BiRuO3 (R3c)

The starting structure is that of BiFeO3 (R3c), with Fe replaced by Ru.

How was it computed?
Structure relaxed by PBE in the program VASP. Relaxed separately: the machine-learned potential SevenNet-l3i5.

Computing times, on virtual CPUs of a shared server
Method | k-points | One run
PBE (VASP) | 7×7×7 | 3 min on 1 CPU
r2SCAN+rVV10 (VASP) | 7×7×7 | 3.4 min on 2 CPUs
SevenNet-l3i5 | n/a | under 1 s on 1 CPU
One run is the wall time to compute the 10-atom cell from scratch, at fixed geometry with those k-points, plus any analysis of its bands, orbitals and charges, which differs between methods.

The density of states is a broadened average over interpolated bands, and can be 20% or more from the value at the Fermi level itself.

Where are the atoms?
The crystal is trigonal (R3c). Its primitive cell in fractional coordinates:
a, b, c = 5.407, 5.407, 5.407 Å; α, β, γ = 64.82°, 64.82°, 64.82°
O 0.0657 0.8802 0.4263
O 0.8802 0.4263 0.0657
O 0.4263 0.0657 0.8802
O 0.5657 0.9263 0.3802
O 0.9263 0.3802 0.5657
O 0.3802 0.5657 0.9263
Ru 0.2257 0.2257 0.2257
Ru 0.7257 0.7257 0.7257
Bi 0.4791 0.4791 0.4791
Bi 0.9791 0.9791 0.9791

What does the calculation predict?
Formation energy (eV/atom): PBE gives −0.929, SevenNet-l3i5 gives −0.934
Volume per atom (Å³): PBE gives 12.35, SevenNet-l3i5 gives 12.80
Bulk modulus (GPa): PBE gives 144, SevenNet-l3i5 gives 138
Density of states at E_F (states/eV per atom): PBE gives 0.69
Shear modulus (GPa): PBE gives 53, SevenNet-l3i5 gives 40
Highest phonon at Γ (cm⁻¹): PBE gives 524, SevenNet-l3i5 gives 548

It has no band gap in PBE, and the states at the Fermi level are mainly Ru d and O p.

What is known of its stability?
At 0 K, PBE finds no imaginary vibration at the zone centre.